Relaxed structures: Ba2Lu2O5

In Ba2Lu2O5, every O atom was replaced by S or Se. Each began in the structure of Ba2Lu2O5, and the atoms and the lattice relaxed within its symmetry.

Ba2Lu2Se5 (Ima2), relaxed in PBEsol (VASP):
{"group": "Ima2", "cell": {"a": 20.06, "b": 7.833, "c": 7.334}, "sites": [["Ba", "8c", 0.1012, 0.0345, 0.9969], ["Lu", "4a", 0, 0, 0.4859], ["Lu", "4b", 0.25, 0.5823, 0.0451], ["Se", "4b", 0.25, 0.6019, 0.4103], ["Se", "8c", 0.0161, 0.7434, 0.2419], ["Se", "8c", 0.1382, 0.0684, 0.4552]]}
